Relaxed structures: Sc2AsSb

In Sc2AsSb, one Sb atom in 7 was replaced by Ge, Sn or Te. All runs used one cell of 28 atoms, in which the atoms and the lattice relaxed.

Ge substituting for Sb in Sc2AsSb (R-3m), 1 in 7, relaxed in r2SCAN (VASP):
{"group": "R-3", "cell": {"a": 10.526, "c": 19.835}, "sites": [["As", "3b", 0, 0, 0.5], ["As", "18f", 0.045, 0.8067, 0.1674], ["Ge", "3a", 0, 0, 0], ["Sb", "18f", 0.0483, 0.8102, 0.6666], ["Sc", "6c", 0, 0, 0.2425], ["Sc", "18f", 0.0447, 0.8169, 0.9127], ["Sc", "18f", 0.0486, 0.8089, 0.4241]]}

Ge substituting for Sb in Sc2AsSb (R-3m), 1 in 7, relaxed in PBEsol (VASP):
{"group": "R-3", "cell": {"a": 10.374, "c": 19.648}, "sites": [["As", "3b", 0, 0, 0.5], ["As", "18f", 0.0446, 0.8061, 0.1676], ["Ge", "3a", 0, 0, 0], ["Sb", "18f", 0.0485, 0.8103, 0.6667], ["Sc", "6c", 0, 0, 0.2423], ["Sc", "18f", 0.0444, 0.8161, 0.912], ["Sc", "18f", 0.0486, 0.8092, 0.4243]]}

Sn substituting for Sb in Sc2AsSb (R-3m), 1 in 7, relaxed in r2SCAN (VASP):
{"group": "R-3", "cell": {"a": 10.541, "c": 20.034}, "sites": [["As", "3b", 0, 0, 0.5], ["As", "18f", 0.0473, 0.8087, 0.167], ["Sb", "18f", 0.0489, 0.8096, 0.6667], ["Sc", "6c", 0, 0, 0.2433], ["Sc", "18f", 0.0472, 0.8098, 0.909], ["Sc", "18f", 0.0483, 0.81, 0.4236], ["Sn", "3a", 0, 0, 0]]}

Sn substituting for Sb in Sc2AsSb (R-3m), 1 in 7, relaxed in PBEsol (VASP):
{"group": "R-3", "cell": {"a": 10.379, "c": 19.876}, "sites": [["As", "3b", 0, 0, 0.5], ["As", "18f", 0.0475, 0.809, 0.1669], ["Sb", "18f", 0.0491, 0.8093, 0.6667], ["Sc", "6c", 0, 0, 0.243], ["Sc", "18f", 0.0475, 0.8089, 0.9083], ["Sc", "18f", 0.0481, 0.8102, 0.4238], ["Sn", "3a", 0, 0, 0]]}

Te substituting for Sb in Sc2AsSb (R-3m), 1 in 7, relaxed in r2SCAN (VASP):
{"group": "R-3", "cell": {"a": 10.586, "c": 19.877}, "sites": [["As", "3b", 0, 0, 0.5], ["As", "18f", 0.0482, 0.8109, 0.1661], ["Sb", "18f", 0.0476, 0.8092, 0.6666], ["Sc", "6c", 0, 0, 0.2431], ["Sc", "18f", 0.0467, 0.8094, 0.4234], ["Sc", "18f", 0.0489, 0.8062, 0.9089], ["Te", "3a", 0, 0, 0]]}

Te substituting for Sb in Sc2AsSb (R-3m), 1 in 7, relaxed in PBEsol (VASP):
{"group": "R-3", "cell": {"a": 10.434, "c": 19.671}, "sites": [["As", "3b", 0, 0, 0.5], ["As", "18f", 0.0483, 0.2374, 0.1662], ["Sb", "18f", 0.0473, 0.2381, 0.6666], ["Sc", "6c", 0, 0, 0.2427], ["Sc", "18f", 0.0467, 0.2375, 0.4239], ["Sc", "18f", 0.0489, 0.2417, 0.9088], ["Te", "3a", 0, 0, 0]]}
